Relaxed structures: YTiO3

In YTiO3, a fraction x of the Ti atoms was replaced by Ni. Every composition used one cell of 20 atoms with 4 of these sites, and the atoms and the lattice relaxed.

YNiO3 (Pnma), spin-polarized, relaxed in PBE:
{"group": "Pnma", "cell": {"a": 5.568, "b": 7.44, "c": 5.199}, "sites": [["Ni", "4b", 0, 0, 0.5], ["O", "4c", 0.0309, 0.75, 0.6032], ["O", "8d", 0.1959, 0.5516, 0.194], ["Y", "4c", 0.0763, 0.25, 0.9794]]}
